Relaxed structures: CaMn2As2

In CaMn2As2, every Mn atom was replaced by Cr, Fe, Co or Cu. Each began in the structure of CaMn2As2, and the atoms and the lattice relaxed within its symmetry.

CaMn2As2 (P-3m1), spin-polarized, not the ground state, relaxed in MS-B86bl (VASP):
{"group": "P-3m1", "cell": {"a": 4.282, "c": 7.121}, "sites": [["As", "2d", "1/3", "2/3", 0.742], ["Ca", "1a", 0, 0, 0], ["Mn", "2d", "1/3", "2/3", 0.3681]]}

CaMn2As2 (P-3m1), spin-polarized, not the ground state, relaxed in LDA (CP2K):
{"group": "P-3m1", "cell": {"a": 3.854, "c": 6.86}, "sites": [["As", "2d", "1/3", "2/3", 0.7296], ["Ca", "1a", 0, 0, 0], ["Mn", "2d", "1/3", "2/3", 0.3877]]}

CaCr2As2 (P-3m1), spin-polarized, not the ground state, relaxed in PBEsol (our DFT code):
{"group": "P-3m1", "cell": {"a": 4.088, "c": 6.897}, "sites": [["As", "2d", "1/3", "2/3", 0.7343], ["Ca", "1a", 0, 0, 0], ["Cr", "2d", "1/3", "2/3", 0.3703]]}

CaCr2As2 (P-3m1), spin-polarized, not the ground state, relaxed in MS-B86bl (VASP):
{"group": "P-3m1", "cell": {"a": 4.272, "c": 6.964}, "sites": [["As", "2d", "1/3", "2/3", 0.7346], ["Ca", "1a", 0, 0, 0], ["Cr", "2d", "1/3", "2/3", 0.3674]]}

CaCr2As2 (P-3m1), spin-polarized, not the ground state, relaxed in HSE06 (our DFT code):
{"group": "P-3m1", "cell": {"a": 4.271, "c": 6.907}, "sites": [["As", "2d", "1/3", "2/3", 0.7387], ["Ca", "1a", 0, 0, 0], ["Cr", "2d", "1/3", "2/3", 0.3686]]}

CaCr2As2 (P-3m1), spin-polarized, not the ground state, relaxed in LDA (CP2K) (doubtful):
{"group": "P-3m1", "cell": {"a": 3.75, "c": 7.137}, "sites": [["As", "2d", "1/3", "2/3", 0.7391], ["Ca", "1a", 0, 0, 0], ["Cr", "2d", "1/3", "2/3", 0.4122]]}

CaFe2As2 (P-3m1), spin-polarized, not the ground state, relaxed in r2SCAN (our DFT code):
{"group": "P-3m1", "cell": {"a": 3.921, "c": 7.234}, "sites": [["As", "2d", "1/3", "2/3", 0.7363], ["Ca", "1a", 0, 0, 0], ["Fe", "2d", "1/3", "2/3", 0.4004]]}

CaFe2As2 (P-3m1), spin-polarized, not the ground state, relaxed in PBEsol (our DFT code):
{"group": "P-3m1", "cell": {"a": 3.864, "c": 6.772}, "sites": [["As", "2d", "1/3", "2/3", 0.7194], ["Ca", "1a", 0, 0, 0], ["Fe", "2d", "1/3", "2/3", 0.3836]]}

CaFe2As2 (P-3m1), spin-polarized, not the ground state, relaxed in MS-B86bl (VASP):
{"group": "P-3m1", "cell": {"a": 3.872, "c": 7.331}, "sites": [["As", "2d", "1/3", "2/3", 0.7315], ["Ca", "1a", 0, 0, 0], ["Fe", "2d", "1/3", "2/3", 0.404]]}

CaFe2As2 (P-3m1), spin-polarized, not the ground state, relaxed in HSE06 (our DFT code) (doubtful):
{"group": "P-3m1", "cell": {"a": 4.061, "c": 7.197}, "sites": [["As", "2d", "1/3", "2/3", 0.7419], ["Ca", "1a", 0, 0, 0], ["Fe", "2d", "1/3", "2/3", 0.3915]]}

CaFe2As2 (P-3m1), spin-polarized, not the ground state, relaxed in LDA (CP2K) (doubtful):
{"group": "P-3m1", "cell": {"a": 3.79, "c": 6.989}, "sites": [["As", "2d", "1/3", "2/3", 0.732], ["Ca", "1a", 0, 0, 0], ["Fe", "2d", "1/3", "2/3", 0.4008]]}

CaCo2As2 (P-3m1), relaxed in r2SCAN (our DFT code):
{"group": "P-3m1", "cell": {"a": 3.861, "c": 6.743}, "sites": [["As", "2d", "1/3", "2/3", 0.7109], ["Ca", "1a", 0, 0, 0], ["Co", "2d", "1/3", "2/3", 0.3746]]}

CaCo2As2 (P-3m1), relaxed in PBEsol (our DFT code):
{"group": "P-3m1", "cell": {"a": 3.836, "c": 6.675}, "sites": [["As", "2d", "1/3", "2/3", 0.713], ["Ca", "1a", 0, 0, 0], ["Co", "2d", "1/3", "2/3", 0.3743]]}

CaCo2As2 (P-3m1), relaxed in MS-B86bl (VASP):
{"group": "P-3m1", "cell": {"a": 3.869, "c": 6.803}, "sites": [["As", "2d", "1/3", "2/3", 0.708], ["Ca", "1a", 0, 0, 0], ["Co", "2d", "1/3", "2/3", 0.3751]]}

CaCo2As2 (P-3m1), relaxed in HSE06 (our DFT code):
{"group": "P-3m1", "cell": {"a": 3.837, "c": 6.759}, "sites": [["As", "2d", "1/3", "2/3", 0.7065], ["Ca", "1a", 0, 0, 0], ["Co", "2d", "1/3", "2/3", 0.3739]]}

CaCo2As2 (P-3m1), relaxed in LDA (CP2K):
{"group": "P-3m1", "cell": {"a": 3.812, "c": 6.607}, "sites": [["As", "2d", "1/3", "2/3", 0.7148], ["Ca", "1a", 0, 0, 0], ["Co", "2d", "1/3", "2/3", 0.3741]]}

CaCu2As2 (P-3m1), relaxed in PBEsol (our DFT code):
{"group": "P-3m1", "cell": {"a": 4.07, "c": 6.483}, "sites": [["As", "2d", "1/3", "2/3", 0.7193], ["Ca", "1a", 0, 0, 0], ["Cu", "2d", "1/3", "2/3", 0.346]]}

CaCu2As2 (P-3m1), relaxed in MS-B86bl (VASP):
{"group": "P-3m1", "cell": {"a": 4.045, "c": 6.846}, "sites": [["As", "2d", "1/3", "2/3", 0.7204], ["Ca", "1a", 0, 0, 0], ["Cu", "2d", "1/3", "2/3", 0.3686]]}

CaCu2As2 (P-3m1), relaxed in HSE06 (our DFT code):
{"group": "P-3m1", "cell": {"a": 4.133, "c": 6.538}, "sites": [["As", "2d", "1/3", "2/3", 0.718], ["Ca", "1a", 0, 0, 0], ["Cu", "2d", "1/3", "2/3", 0.3449]]}

CaCu2As2 (P-3m1), relaxed in LDA (CP2K):
{"group": "P-3m1", "cell": {"a": 3.911, "c": 6.883}, "sites": [["As", "2d", "1/3", "2/3", 0.7316], ["Ca", "1a", 0, 0, 0], ["Cu", "2d", "1/3", "2/3", 0.3861]]}

CaCu2As2 (P-3m1), held on the lattice of CaMn2As2, relaxed in r2SCAN (our DFT code):
{"group": "P-3m1", "cell": {"a": 4.285, "c": 7.067}, "sites": [["As", "2d", "1/3", "2/3", 0.7133], ["Ca", "1a", 0, 0, 0], ["Cu", "2d", "1/3", "2/3", 0.3639]]}

CaCu2As2 (P-3m1), held on the lattice of CaMn2As2, relaxed in PBEsol (our DFT code):
{"group": "P-3m1", "cell": {"a": 3.885, "c": 6.914}, "sites": [["As", "2d", "1/3", "2/3", 0.7317], ["Ca", "1a", 0, 0, 0], ["Cu", "2d", "1/3", "2/3", 0.3882]]}

CaCu2As2 (P-3m1), held on the lattice of CaMn2As2, relaxed in MS-B86bl (VASP):
{"group": "P-3m1", "cell": {"a": 4.282, "c": 7.121}, "sites": [["As", "2d", "1/3", "2/3", 0.705], ["Ca", "1a", 0, 0, 0], ["Cu", "2d", "1/3", "2/3", 0.3539]]}

CaCu2As2 (P-3m1), held on the lattice of CaMn2As2, relaxed in HSE06 (our DFT code):
{"group": "P-3m1", "cell": {"a": 4.328, "c": 7.096}, "sites": [["As", "2d", "1/3", "2/3", 0.7098], ["Ca", "1a", 0, 0, 0], ["Cu", "2d", "1/3", "2/3", 0.3561]]}

CaCu2As2 (P-3m1), held on the lattice of CaMn2As2, relaxed in LDA (CP2K):
{"group": "P-3m1", "cell": {"a": 3.853, "c": 6.862}, "sites": [["As", "2d", "1/3", "2/3", 0.7337], ["Ca", "1a", 0, 0, 0], ["Cu", "2d", "1/3", "2/3", 0.3883]]}
